Relaxed structures: TaWO4

In TaWO4, one O atom in 16 (next to 2 Ta and 1 W) was replaced by N or Cl. All runs used one cell of 24 atoms, in which the atoms and the lattice relaxed.

N substituting for O (next to 2 Ta and 1 W) in TaWO4 (Cmmm), 1 in 16, relaxed in r2SCAN (VASP):
{"group": "Imm2", "cell": {"a": 7.04, "b": 11.209, "c": 6.986}, "sites": [["N", "2b", 0, 0.5, 0.2835], ["O", "2a", 0, 0, 0.2812], ["O", "2a", 0, 0, 0.7186], ["O", "2b", 0, 0.5, 0.7123], ["O", "4d", 0, 0.2454, 0.7177], ["O", "4d", 0, 0.2473, 0.2838], ["O", "8e", 0.2126, 0.3739, 0.9948], ["O", "8e", 0.2144, 0.1257, 0], ["Ta", "4d", 0, 0.1233, 0.4997], ["Ta", "4d", 0, 0.3758, 0.5013], ["W", "2a", 0, 0, 0.0013], ["W", "2b", 0, 0.5, 0.0182], ["W", "4d", 0, 0.248, 0.0005]]}

N substituting for O (next to 2 Ta and 1 W) in TaWO4 (Cmmm), 1 in 16, relaxed in PBEsol (VASP):
{"group": "Imm2", "cell": {"a": 7.024, "b": 11.173, "c": 6.969}, "sites": [["N", "2b", 0, 0.5, 0.2846], ["O", "2a", 0, 0, 0.2813], ["O", "2a", 0, 0, 0.7182], ["O", "2b", 0, 0.5, 0.7113], ["O", "4d", 0, 0.2452, 0.7172], ["O", "4d", 0, 0.2473, 0.284], ["O", "8e", 0.212, 0.3741, 0.996], ["O", "8e", 0.2128, 0.1258, 0.0006], ["Ta", "4d", 0, 0.1234, 0.4994], ["Ta", "4d", 0, 0.3754, 0.5004], ["W", "2a", 0, 0, 0.0011], ["W", "2b", 0, 0.5, 0.0156], ["W", "4d", 0, 0.2491, 0.9998]]}

Cl substituting for O (next to 2 Ta and 1 W) in TaWO4 (Cmmm), 1 in 16, relaxed in r2SCAN (VASP):
{"group": "Imm2", "cell": {"a": 7.007, "b": 11.307, "c": 7.215}, "sites": [["Cl", "2b", 0, 0.5, 0.2783], ["O", "2a", 0, 0, 0.2834], ["O", "2a", 0, 0, 0.7241], ["O", "2b", 0, 0.5, 0.697], ["O", "4d", 0, 0.2407, 0.7307], ["O", "4d", 0, 0.2503, 0.2794], ["O", "8e", 0.2138, 0.375, 0.9853], ["O", "8e", 0.215, 0.125, 0.0102], ["Ta", "4d", 0, 0.1235, 0.5047], ["Ta", "4d", 0, 0.3526, 0.5136], ["W", "2a", 0, 0, 0.0077], ["W", "2b", 0, 0.5, 0.9573], ["W", "4d", 0, 0.2495, 0.0068]]}
